Computed properties of AuAgSe4 (P2/c)

This crystal was built from AuAgTe4 (P2/c) by replacing Te by Se.

We optimised the atoms and lattice with plane-wave r2SCAN in VASP, keeping the symmetry. We then ran the hybrid HSE06 (VASP) on the result. For comparison we relaxed it with PBEsol (VASP).

Computing times, on virtual CPUs of a shared Intel Xeon server
Method | k-points | One run
r2SCAN (VASP) | 4×6×3 | 4.5 min on 2 CPUs
PBEsol (VASP) | 4×6×3 | 4.1 min on 1 CPU
SCAN (VASP) | 4×6×3 | 10 min on 1 CPU
HSE06 (VASP) | 2×4×2 | 11 min on 8 CPUs
One run is the wall time to compute the 12-atom cell from scratch, at fixed geometry with those k-points, plus any analysis of its bands, orbitals and charges, which differs between methods. Semilocal runs correct the energies, forces and stresses of HSE06 (VASP) for a coarse k-mesh, and a single run's time leaves them out.

The thermal expansion is from quasi-harmonic theory to first order, for the perfect crystal. Against 74 measured crystals, r2SCAN's mean coefficient was typically 10% off, and one time in ten 30% or more. PBEsol's was no worse, at 9% and 21%. The phonons were computed in supercells, with k-meshes of their own. The learned potential's expansion is only a rough guide: typically 10% off PBEsol's, and at times a third or more. The HSE06 k-mesh is coarse, which can put its gap about 0.1 eV off.

data_AuAgSe4
_symmetry_space_group_name_H-M 'P2/c'
_symmetry_Int_Tables_number 13
_cell_length_a 8.396
_cell_length_b 4.371
_cell_length_c 9.256
_cell_angle_alpha 90
_cell_angle_beta 122.39
_cell_angle_gamma 90
loop_
_atom_site_label
_atom_site_fract_x
_atom_site_fract_y
_atom_site_fract_z
Ag1 0 0.0055 0.75
Se1 0.2122 0.5564 0.2052
Se2 0.3014 0.1353 0.5477
Au1 0.5 0.5 0

Method | Band gap (eV) | Formation energy (eV/atom) | Volume per atom (Å³) | Mean linear thermal expansion coefficient at 300 K (10⁻⁶/K)
r2SCAN | 0.17 | −0.102 | 23.90 | 16.2
HSE06 | 0.55 | n/a | n/a | n/a
PBEsol | 0.00 | −0.070 | 22.18 | 14.9

At 0 K, r2SCAN finds no imaginary vibration at the zone centre.